Relaxed structures: AgCd

The amount of Li in AgCd was varied, by putting it in place of one Ag atom in cells of 32, 16 and 8 atoms. In each cell the atoms and the lattice relaxed.

AgCd (Pm-3m), relaxed in AM05 (Quantum ESPRESSO):
{"group": "Pm-3m", "cell": {"a": 3.307}, "sites": [["Ag", "1a", 0, 0, 0], ["Cd", "1b", 0.5, 0.5, 0.5]]}

AgCd (Pm-3m), relaxed in rev-vdW-DF2 (CP2K):
{"group": "Pm-3m", "cell": {"a": 3.367}, "sites": [["Ag", "1a", 0, 0, 0], ["Cd", "1b", 0.5, 0.5, 0.5]]}

Li substituting for Ag in AgCd (Pm-3m), 6.25% Li, relaxed in r2SCAN (VASP):
{"group": "Fm-3m", "cell": {"a": 13.385}, "sites": [["Ag", "4b", 0, 0, 0.5], ["Ag", "8c", 0.25, 0.25, 0.25], ["Ag", "24d", 0, 0.25, 0.25], ["Ag", "24e", 0, 0, 0.2481], ["Cd", "32f", 0.1246, 0.1246, 0.1246], ["Cd", "32f", 0.1248, 0.1248, 0.3752], ["Li", "4a", 0, 0, 0]]}

Li substituting for Ag in AgCd (Pm-3m), 6.25% Li, relaxed in PBEsol (VASP):
{"group": "Fm-3m", "cell": {"a": 13.236}, "sites": [["Ag", "4b", 0, 0, 0.5], ["Ag", "8c", 0.25, 0.25, 0.25], ["Ag", "24d", 0, 0.25, 0.25], ["Ag", "24e", 0, 0, 0.2485], ["Cd", "32f", 0.1245, 0.1245, 0.1245], ["Cd", "32f", 0.1248, 0.1248, 0.3752], ["Li", "4a", 0, 0, 0]]}

Li substituting for Ag in AgCd (Pm-3m), 12.5% Li, relaxed in r2SCAN (VASP):
{"group": "Pm-3m", "cell": {"a": 6.685}, "sites": [["Ag", "1b", 0.5, 0.5, 0.5], ["Ag", "3c", 0, 0.5, 0.5], ["Ag", "3d", 0, 0, 0.5], ["Cd", "8g", 0.2483, 0.2483, 0.2483], ["Li", "1a", 0, 0, 0]]}

Li substituting for Ag in AgCd (Pm-3m), 12.5% Li, relaxed in PBEsol (VASP):
{"group": "Pm-3m", "cell": {"a": 6.611}, "sites": [["Ag", "1b", 0.5, 0.5, 0.5], ["Ag", "3c", 0, 0.5, 0.5], ["Ag", "3d", 0, 0, 0.5], ["Cd", "8g", 0.2484, 0.2484, 0.2484], ["Li", "1a", 0, 0, 0]]}

Li substituting for Ag in AgCd (Pm-3m), 25% Li, relaxed in r2SCAN (VASP):
{"group": "Im-3m", "cell": {"a": 6.673}, "sites": [["Ag", "6b", 0, 0, 0.5], ["Cd", "8c", 0.25, 0.25, 0.25], ["Li", "2a", 0, 0, 0]]}

Li substituting for Ag in AgCd (Pm-3m), 25% Li, relaxed in PBEsol (VASP):
{"group": "Im-3m", "cell": {"a": 6.601}, "sites": [["Ag", "6b", 0, 0, 0.5], ["Cd", "8c", 0.25, 0.25, 0.25], ["Li", "2a", 0, 0, 0]]}

Li substituting for Ag in AgCd (Pm-3m), 25% Li, relaxed in AM05 (Quantum ESPRESSO):
{"group": "Im-3m", "cell": {"a": 6.587}, "sites": [["Ag", "6b", 0, 0, 0.5], ["Cd", "8c", 0.25, 0.25, 0.25], ["Li", "2a", 0, 0, 0]]}

Li substituting for Ag in AgCd (Pm-3m), 25% Li, relaxed in rSCAN (VASP):
{"group": "Im-3m", "cell": {"a": 6.671}, "sites": [["Ag", "6b", 0, 0, 0.5], ["Cd", "8c", 0.25, 0.25, 0.25], ["Li", "2a", 0, 0, 0]]}

Li substituting for Ag in AgCd (Pm-3m), 25% Li, relaxed in rev-vdW-DF2 (CP2K):
{"group": "Im-3m", "cell": {"a": 6.712}, "sites": [["Ag", "6b", 0, 0, 0.5], ["Cd", "8c", 0.25, 0.25, 0.25], ["Li", "2a", 0, 0, 0]]}
